Relaxed structures: YbCuBi

In YbCuBi, one Cu atom in 8 was replaced by Mn, Co or Zn. All runs used one cell of 24 atoms, in which the atoms and the lattice relaxed.

YbCuBi (Cmc21), relaxed in r2SCAN:
{"group": "Cmc2_1", "cell": {"a": 4.608, "b": 7.98, "c": 7.545}, "sites": [["Bi", "4a", 0, 0.3333, 0.2342], ["Cu", "4a", 0, 0.3333, 0.8261], ["Yb", "4a", 0, 0, 0.5025]]}

YbCuBi (started in Cmc21), relaxed in PBEsol:
{"group": "P6_3mc", "cell": {"a": 4.587, "c": 7.329}, "sites": [["Bi", "2b", "1/3", "2/3", 0.7662], ["Cu", "2b", "1/3", "2/3", 0.1736], ["Yb", "2a", 0, 0, 0.4975]]}

Zn substituting for Cu in YbCuBi (Cmc21), 1 in 8, relaxed in r2SCAN:
24
Lattice="-4.639 0.0001 -7.5063 4.639 0.0001 -7.5063 4.639 -8.0402 0.0001" pbc="T T T"
Yb 2.316 -4.014 -11.283
Yb 0 -0.008 -11.275
Cu 0 -2.675 -9.962
Cu 2.325 -6.701 -9.922
Cu 6.953 -6.701 -9.922
Cu 4.639 -2.683 -9.934
Bi 0 -5.352 -9.316
Bi 4.639 -5.355 -9.289
Bi -2.317 -1.346 -9.265
Bi 2.317 -1.346 -9.265
Yb 4.639 -8.029 -7.541
Yb 2.312 -4.034 -7.54
Cu -2.339 -1.355 -6.261
Cu 2.339 -1.355 -6.261
Cu 4.639 -5.334 -6.245
Zn 0 -5.356 -6.038
Bi 2.384 -6.741 -5.506
Bi 6.894 -6.741 -5.506
Bi 4.639 -2.678 -5.528
Bi 0 -2.602 -5.509
Yb 2.323 -4.015 -3.777
Yb 0 -0.003 -3.703
Yb 4.639 -8.021 -0.026
Yb 2.327 -4.034 -0.034

Zn substituting for Cu in YbCuBi (Cmc21), 1 in 8, relaxed in PBEsol:
24
Lattice="-4.6196 0.0001 -7.2808 4.6196 0.0001 -7.2808 4.6196 -8.008 0.0001" pbc="T T T"
Yb 2.31 -4 -10.948
Yb 0 -0.004 -10.943
Cu 0 -2.667 -9.662
Cu 2.314 -6.675 -9.631
Cu 6.925 -6.675 -9.631
Cu 4.62 -2.671 -9.643
Bi 0 -5.33 -9.028
Bi 4.62 -5.334 -9.014
Bi -2.307 -1.341 -8.991
Bi 2.307 -1.341 -8.991
Yb 4.62 -7.998 -7.321
Yb 2.304 -4.015 -7.315
Cu 4.62 -5.313 -6.056
Cu -2.329 -1.348 -6.062
Cu 2.329 -1.348 -6.062
Zn 0 -5.334 -5.835
Bi 4.62 -2.669 -5.356
Bi 2.377 -6.714 -5.34
Bi 6.862 -6.714 -5.34
Bi 0 -2.589 -5.345
Yb 2.309 -4 -3.667
Yb 0 -0.004 -3.594
Yb 4.62 -7.993 -0.025
Yb 2.315 -4.015 -0.034
